Relaxed structures: SnMoS2Se2

Biaxial strain was applied to SnMoS2Se2 in the (0001) plane. Positive strain is tensile. The atoms and the rest of the lattice relaxed, so that the only stress is the imposed one.

SnMoS2Se2 (P3m1), -1.6% biaxial strain in the (0001) plane, relaxed in PBE+D3(BJ) (doubtful: the k-mesh, or the interpolation on it, may be too coarse):
{"group": "P3m1", "cell": {"a": 3.378, "c": 12.478}, "sites": [["Mo", "1b", "1/3", "2/3", 0.7458], ["S", "1b", "1/3", "2/3", 0.1102], ["S", "1c", "2/3", "1/3", 0.6278], ["Se", "1b", "1/3", "2/3", 0.3954], ["Se", "1c", "2/3", "1/3", 0.8787], ["Sn", "1c", "2/3", "1/3", 0.242]]}

SnMoS2Se2 (P3m1), -0.8% biaxial strain in the (0001) plane, relaxed in PBE+D3(BJ) (doubtful: the k-mesh, or the interpolation on it, may be too coarse):
{"group": "P3m1", "cell": {"a": 3.405, "c": 12.292}, "sites": [["Mo", "1b", "1/3", "2/3", 0.7454], ["S", "1b", "1/3", "2/3", 0.1107], ["S", "1c", "2/3", "1/3", 0.6261], ["Se", "1b", "1/3", "2/3", 0.3943], ["Se", "1c", "2/3", "1/3", 0.8795], ["Sn", "1c", "2/3", "1/3", 0.244]]}
